Relaxed structures: Si

Films of Si with (11-20) faces were cut to different thicknesses. Hydrogen caps every broken bond. The in-plane lattice was held at the bulk's, and all atoms relaxed.

The (11-20) surface of Si (R-3), 7.0 Å film, hydrogen-capped, relaxed in r2SCAN (VASP):
20
Lattice="5.667 0 0 -1.889 5.4351 0 0 0 21.3082" pbc="T T F"
H -1.113 4.643 6.293
H 0.141 2.613 6.515
H 2.468 5.352 6.923
Si -0.674 3.609 7.261
H 1.939 2.518 7.797
Si 4.141 0.314 8.338
Si 3.293 2.462 8.401
Si 0.384 4.564 9.109
Si 0.409 0.512 9.697
Si 0.248 2.702 10.578
Si 3.53 2.733 10.73
Si 3.369 4.923 11.611
Si 3.394 0.871 12.199
Si 0.485 2.973 12.908
Si -0.363 5.121 12.97
H 1.839 2.917 13.512
Si 4.452 1.826 14.047
H 1.31 0.083 14.386
H 3.637 2.822 14.793
H 4.891 0.792 15.015

The (11-20) surface of Si (R-3), 7.0 Å film, hydrogen-capped, relaxed in PBEsol (Quantum ESPRESSO):
20
Lattice="5.6049 0 0 -1.8683 5.4056 0 0 0 21.3082" pbc="T T F"
H -1.082 4.672 6.319
H 0.153 2.594 6.518
H 2.477 5.338 6.898
Si -0.655 3.607 7.286
H 1.854 2.5 7.789
Si 4.136 0.328 8.333
Si 3.23 2.468 8.401
Si 0.432 4.532 9.135
Si 0.445 0.506 9.706
Si 0.267 2.679 10.589
Si 3.469 2.726 10.72
Si 3.292 4.9 11.602
Si 3.304 0.874 12.173
Si 0.507 2.938 12.907
Si -0.399 5.077 12.975
H 1.883 2.905 13.519
Si 4.392 1.799 14.023
H 1.26 0.068 14.41
H 3.584 2.812 14.79
H 4.819 0.734 14.99

The (11-20) surface of Si (R-3), 11.7 Å film, hydrogen-capped, relaxed in r2SCAN (VASP):
28
Lattice="5.667 0 0 -1.889 5.4351 0 0 0 25.9971" pbc="T T F"
H -1.083 4.67 6.283
H 0.17 2.64 6.493
H 2.496 5.314 6.952
Si -0.656 3.623 7.243
H 1.95 2.515 7.73
Si 3.298 2.466 8.346
Si 4.142 0.313 8.352
Si 0.378 4.564 9.118
Si 0.402 0.509 9.734
Si 0.232 2.71 10.605
Si 3.504 2.723 10.676
Si 3.302 4.888 11.618
Si 3.297 0.825 12.079
Si 0.47 3.007 12.956
Si -0.47 5.146 13.041
Si 4.259 1.892 13.918
Si 2.365 3.265 14.379
Si 2.163 5.43 15.322
Si 1.657 0.007 15.392
Si 1.487 2.208 16.263
Si -0.378 3.588 16.879
Si 3.414 2.404 17.645
Si 4.257 0.252 17.652
H -0.061 0.203 18.267
Si 0.656 4.529 18.754
H 3.171 2.839 19.045
H 1.719 0.078 19.504
H 1.083 3.483 19.714

The (11-20) surface of Si (R-3), 11.7 Å film, hydrogen-capped, relaxed in PBEsol (Quantum ESPRESSO):
28
Lattice="5.6049 0 0 -1.8683 5.4056 0 0 0 25.9971" pbc="T T F"
H -1.055 4.681 6.307
H 0.186 2.607 6.512
H 2.517 5.296 6.948
Si -0.636 3.612 7.275
H 1.869 2.492 7.739
Si 4.141 0.323 8.368
Si 3.239 2.467 8.363
Si 0.423 4.53 9.149
Si 0.436 0.491 9.772
Si 0.26 2.686 10.619
Si 3.456 2.706 10.683
Si 3.218 4.846 11.637
Si 3.218 0.827 12.084
Si 0.507 2.994 12.948
Si -0.507 5.115 13.049
Si 4.255 1.876 13.913
Si 2.387 3.263 14.36
Si 2.149 5.402 15.314
Si 1.609 0.017 15.378
Si 1.432 2.212 16.225
Si -0.423 3.579 16.848
Si 4.234 0.236 17.634
Si 3.332 2.38 17.629
H -0.001 0.21 18.258
Si 0.636 4.496 18.722
H 3.088 2.812 19.049
H 1.683 0.096 19.485
H 1.055 3.428 19.69

The (11-20) surface of Si (R-3), 16.4 Å film, hydrogen-capped, relaxed in r2SCAN (VASP):
36
Lattice="5.667 0 0 -1.889 5.4351 0 0 0 30.686" pbc="T T F"
H -1.072 4.676 6.278
H 0.179 2.643 6.482
H 2.495 5.311 6.934
Si -0.647 3.625 7.235
H 1.957 2.518 7.713
Si 4.146 0.313 8.334
Si 3.304 2.466 8.33
Si 0.385 4.565 9.112
Si 0.408 0.513 9.714
Si 0.237 2.709 10.6
Si 3.507 2.724 10.66
Si 3.299 4.89 11.59
Si 3.299 0.828 12.065
Si 0.464 3.008 12.958
Si -0.474 5.151 13.005
Si 4.247 1.893 13.917
Si 2.351 3.258 14.41
Si 4.035 0.002 15.336
Si -0.257 5.433 15.35
Si 1.427 2.177 16.276
Si -0.469 3.542 16.769
Si 4.252 0.284 17.681
Si 3.314 2.427 17.728
Si 0.479 4.607 18.621
Si 0.479 0.545 19.096
Si 0.271 2.712 20.026
Si 3.541 2.726 20.086
Si 3.37 4.922 20.972
Si 3.393 0.87 21.574
Si 0.474 2.969 22.356
Si -0.368 5.122 22.352
H 1.821 2.917 22.973
Si 4.425 1.81 23.451
H 1.283 0.124 23.752
H 3.599 2.792 24.204
H 4.85 0.76 24.408

The (11-20) surface of Si (R-3), 16.4 Å film, hydrogen-capped, relaxed in PBEsol (Quantum ESPRESSO):
36
Lattice="5.6049 0 0 -1.8683 5.4056 0 0 0 30.686" pbc="T T F"
H -1.044 4.693 6.323
H 0.194 2.617 6.513
H 2.511 5.293 6.944
Si -0.628 3.617 7.282
H 1.875 2.497 7.734
Si 4.142 0.324 8.364
Si 3.243 2.469 8.36
Si 0.431 4.529 9.161
Si 0.44 0.494 9.766
Si 0.264 2.683 10.631
Si 3.459 2.708 10.681
Si 3.215 4.849 11.624
Si 3.217 0.83 12.079
Si 0.504 2.993 12.966
Si -0.51 5.116 13.028
Si 4.243 1.876 13.92
Si 2.369 3.243 14.42
Si 4.008 0.003 15.332
Si -0.271 5.403 15.354
Si 1.367 2.163 16.266
Si -0.507 3.53 16.766
Si 4.246 0.29 17.658
Si 3.232 2.413 17.72
Si 0.519 4.576 18.607
Si 0.522 0.557 19.062
Si 0.278 2.698 20.005
Si 3.473 2.723 20.055
Si 3.296 4.912 20.92
Si 3.305 0.877 21.525
Si 0.493 2.936 22.326
Si -0.406 5.082 22.322
H 1.862 2.909 22.952
Si 4.364 1.789 23.404
H 1.226 0.113 23.742
H 3.543 2.789 24.173
H 4.781 0.712 24.363
